Monoclinic FeGe2SeTe2 from first principles

This crystal was built from SnGe2SeTe2 (Immm; itself made from GeTe by substitution) by replacing Sn by Fe.

We optimised the atoms and lattice with plane-wave PBEsol in VASP, keeping the symmetry. We then ran TM (VASP) on the result. For comparison we relaxed it with the machine-learned potential MACE-MPA-0.

Computing times, on virtual CPUs of a shared Intel Xeon server
Method | k-points | One run
PBEsol (VASP) | 6×6×5 | not given
TM (VASP) | 6×6×5 | not given
HSE06 (VASP) | 3×3×3 | not given
MACE-MPA-0 | n/a | under 1 s on 1 CPU
PBEsol+DMFT (w2dynamics) | 10×10×10 | 12 min on 8 CPUs
One run is the wall time to compute the 12-atom cell from scratch, at fixed geometry with those k-points, plus any analysis of its bands, orbitals and charges, which differs between methods. DMFT's k-points and times are for primitive cells, which can have fewer atoms, and one run covers its bands and all the iterations of its loop.

A machine-learned potential finds that this structure, once disturbed, distorts and gains at least 33 meV per atom. The relaxed crystal lies within 0.1 Å of the higher symmetry Immm. In a test of crystals so near a higher symmetry, about one in twenty had stopped over 1 meV per atom short of its minimum. TM is Tao and Mo's meta-GGA, which comes from an expansion of the density matrix. The density of states is a broadened average over interpolated bands, and can be 20% or more from the value at the Fermi level itself. Bulk FeGe2SeTe2 was computed with one antiparallel order, which can lower its symmetry. At its relaxed geometry under PBEsol, the parallel order ends about 95 meV per magnetic atom higher, and no other order was tried. A review of the runs doubts the density of states from PBEsol (VASP), TM (VASP), HSE06 (VASP) and PBEsol+DMFT (w2dynamics), as the cell's symmetry or starting geometry may have kept it from a lower structure. A review of the runs doubts the density of states from PBEsol (VASP), as the average over energy may be far from the value at the Fermi level itself, and can even change the other way.

The crystal is monoclinic (C2/m). Its primitive cell in fractional coordinates:
a, b, c = 6.846, 6.846, 6.95 Å; α, β, γ = 79.82°, 100.18°, 61.26°
Ge 0.3411 0.3411 0
Ge 0.6589 0.6589 0
Ge 0.8411 0.8411 0.5
Ge 0.1589 0.1589 0.5
Se 0.25 0.75 0.75
Se 0.75 0.25 0.25
Fe 0 0 0
Fe 0.5 0.5 0.5
Te 0.4038 0.9037 0.25
Te 0.5962 0.0963 0.75
Te 0.9037 0.4038 0.75
Te 0.0963 0.5962 0.25

Property | PBEsol | MACE-MPA-0 | TM
Formation energy (eV/atom) | 0.040 | 0.005 | n/a
Volume per atom (Å³) | 22.32 | 23.48 | n/a
Density of states within 0.4 eV of E_F (states/eV per atom) | 0.73 | n/a | 0.46

It has no band gap in PBEsol, and the states at the Fermi level are mainly Fe d. Dynamical mean-field theory (PBEsol+DMFT in w2dynamics; U = 6.6 eV and J = 0.82 eV on Fe d; a static U of 3 eV on Se p and 2 eV on Te p) describes the paramagnet at 600 K. Such results depend on U and J, and some true Mott insulators stay metals. The paramagnet is a bad metal, in which d electrons of Fe scatter too strongly to form quasiparticles, so it has no mass enhancement. It has unscreened d moments of up to 2.8 μB.

At 0 K, MACE-MPA-0 finds it unstable, with imaginary vibration at the zone centre (down to 121i cm⁻¹). In PBEsol it is unstable against its elements.